Relaxed structures: Cu3AsTe4

One point defect at a time was put into Cu3AsTe4: As vacancy; As-on-Te antisite; C interstitial. The perfect cell has 32 atoms. Its lattice was held, and the atoms relaxed.

A neutral As vacancy in Cu3AsTe4 (I-42m), 32-atom cell, relaxed in r2SCAN:
{"group": "I-4m2", "cell": {"a": 8.461, "c": 23.696}, "sites": [["As", "2a", 0, 0, 0], ["As", "2c", 0, 0.5, 0.25], ["As", "2d", 0, 0.5, 0.75], ["Cu", "4e", 0, 0, 0.2502], ["Cu", "4f", 0, 0.5, 0.0038], ["Cu", "16j", 0.242, 0.2519, 0.3775], ["Te", "8i", 0, 0.2396, 0.6826], ["Te", "8i", 0, 0.2396, 0.1832], ["Te", "8i", 0, 0.2462, 0.4399], ["Te", "8i", 0, 0.2609, 0.9343]]}

A neutral As vacancy in Cu3AsTe4 (I-42m), 32-atom cell, relaxed in PBEsol:
{"group": "I-4m2", "cell": {"a": 8.395, "c": 23.477}, "sites": [["As", "2a", 0, 0, 0], ["As", "2c", 0, 0.5, 0.25], ["As", "2d", 0, 0.5, 0.75], ["Cu", "4e", 0, 0, 0.2489], ["Cu", "4f", 0, 0.5, 0.0046], ["Cu", "16j", 0.2407, 0.2506, 0.3784], ["Te", "8i", 0, 0.2362, 0.6824], ["Te", "8i", 0, 0.2381, 0.4426], ["Te", "8i", 0, 0.2392, 0.1816], ["Te", "8i", 0, 0.2644, 0.9342]]}

A neutral As-on-Te antisite in Cu3AsTe4 (I-42m), 32-atom cell, relaxed in r2SCAN:
32
Lattice="5.9826 -5.9826 0 -5.9826 -5.9826 0 -5.9826 0 -11.8482" pbc="T T T"
Cu -5.995 -5.97 -11.846
As -8.97 -2.995 -11.843
Te -4.555 -7.41 -10.285
Te -1.433 -4.55 -10.313
Te -4.53 -1.453 -10.301
Te -7.42 -4.545 -10.243
Cu -5.981 -8.983 -8.882
Cu -2.982 -5.984 -8.882
Cu -8.986 -6 -8.845
Cu -5.965 -2.979 -8.845
Te -7.54 -7.571 -7.453
Te -4.394 -4.425 -7.453
Te -4.47 -10.438 -7.436
Te -1.527 -7.495 -7.436
Cu -2.996 -8.969 -5.921
As -5.98 -5.985 -5.92
As -0.12 -5.862 -5.793
Cu -2.889 -3.094 -5.827
Te -4.434 -7.531 -4.356
Te 1.54 -7.523 -4.398
As -1.554 -4.428 -4.359
Te -1.553 -10.412 -4.349
Cu -2.901 -5.895 -3.099
Cu -0.088 -3.082 -3.099
Cu 0.014 -8.957 -2.958
Cu 2.975 -5.996 -2.958
Te -1.444 -7.376 -1.602
Te -4.505 -4.548 -1.595
Te 1.394 -4.539 -1.602
Te -1.434 -1.478 -1.595
As -2.991 -8.974 -0.037
Cu -5.969 -5.996 -0.04

A neutral As-on-Te antisite in Cu3AsTe4 (I-42m), 32-atom cell, relaxed in PBEsol:
32
Lattice="5.9358 -5.9358 0 -5.9358 -5.9358 0 -5.9358 0 -11.7387" pbc="T T T"
Cu -5.951 -5.921 -11.729
As -8.898 -2.973 -11.726
Te -4.534 -7.338 -10.175
Te -1.405 -4.531 -10.218
Te -4.508 -1.428 -10.203
Te -7.347 -4.525 -10.128
Cu -5.937 -8.918 -8.803
Cu -8.918 -5.959 -8.763
Cu -2.954 -5.935 -8.803
Cu -5.912 -2.954 -8.763
Te -4.424 -10.348 -7.379
Te -7.502 -7.537 -7.393
Te -1.523 -7.448 -7.379
Te -4.335 -4.37 -7.393
Cu -2.97 -8.902 -5.875
As -5.936 -5.936 -5.875
Cu -2.874 -3.062 -5.765
As -0.119 -5.816 -5.736
Te -1.556 -10.315 -4.3
Te -4.386 -7.486 -4.313
Te 1.541 -7.477 -4.347
As -1.558 -4.378 -4.299
Cu -2.89 -5.856 -3.066
Cu -0.08 -3.046 -3.066
Cu 0.011 -8.887 -2.929
Cu 2.951 -5.947 -2.929
Te -1.418 -7.301 -1.594
Te -4.481 -4.524 -1.592
Te 1.365 -4.517 -1.594
Te -1.412 -1.455 -1.592
As -2.966 -8.905 -0.042
Cu -5.92 -5.952 -0.047

A neutral C interstitial in Cu3AsTe4 (I-42m), 32-atom cell, relaxed in r2SCAN:
33
Lattice="5.9826 -5.9826 0 -5.9826 -5.9826 0 -5.9826 0 -11.8482" pbc="T T T"
As -8.957 -3.001 -11.834
Cu -5.859 -5.917 -11.661
Te -1.383 -4.206 -10.52
Te -4.41 -7.363 -10.188
Te -7.521 -4.632 -10.241
Te -4.834 -1.443 -10.145
Cu -2.946 -5.655 -9.002
Cu -5.887 -8.902 -8.852
Cu -9.082 -6.08 -8.847
Cu -6.26 -3.025 -8.763
Te -7.555 -7.585 -7.463
Te -1.699 -7.362 -7.484
Te -4.537 -4.359 -7.508
Te -4.449 -10.421 -7.44
Cu -3.006 -8.938 -5.916
As -5.959 -6.03 -5.9
As -0.036 -5.987 -5.901
Cu -2.986 -3.095 -5.922
Te -1.512 -10.379 -4.391
Te 1.649 -7.485 -4.423
Te -4.523 -7.695 -4.281
Te -1.761 -4.7 -4.322
Cu 0.323 -9.177 -3.129
Cu -0.26 -3.131 -3.053
Cu 2.998 -5.892 -2.943
Cu -2.911 -6.541 -2.585
Te -4.387 -4.692 -1.555
Te 1.265 -4.586 -1.604
Te -1.476 -1.433 -1.571
Te -0.889 -7.683 -1.408
As -3.768 -8.269 -0.599
C -2.031 -8.821 -0.098
Cu -0.046 -11.914 -0.019

A neutral C interstitial in Cu3AsTe4 (I-42m), 32-atom cell, relaxed in PBEsol:
33
Lattice="5.9358 -5.9358 0 -5.9358 -5.9358 0 -5.9358 0 -11.7387" pbc="T T T"
As -8.892 -2.971 -11.727
Cu -5.814 -5.862 -11.563
Te -1.359 -4.179 -10.414
Te -4.39 -7.287 -10.081
Te -7.457 -4.606 -10.138
Te -4.805 -1.418 -10.034
Cu -2.92 -5.591 -8.931
Cu -5.847 -8.829 -8.765
Cu -9.009 -6.035 -8.754
Cu -6.224 -2.996 -8.679
Te -4.403 -10.323 -7.379
Te -7.518 -7.549 -7.386
Te -1.707 -7.293 -7.437
Te -4.498 -4.309 -7.446
Cu -2.977 -8.855 -5.878
As -5.911 -5.987 -5.846
As -0.039 -5.934 -5.837
Cu -2.965 -3.096 -5.844
Te -1.511 -10.277 -4.359
Te 1.659 -7.427 -4.375
Te -4.48 -7.66 -4.232
Te -1.79 -4.688 -4.237
Cu 0.329 -9.111 -3.115
Cu -0.271 -3.12 -3.029
Cu 2.992 -5.84 -2.918
Cu -2.886 -6.52 -2.546
Te -4.364 -4.677 -1.553
Te 1.257 -4.558 -1.611
Te -1.434 -1.409 -1.569
Te -0.853 -7.625 -1.405
As -3.737 -8.176 -0.62
C -2.01 -8.753 -0.1
Cu -0.041 -11.826 -0.011
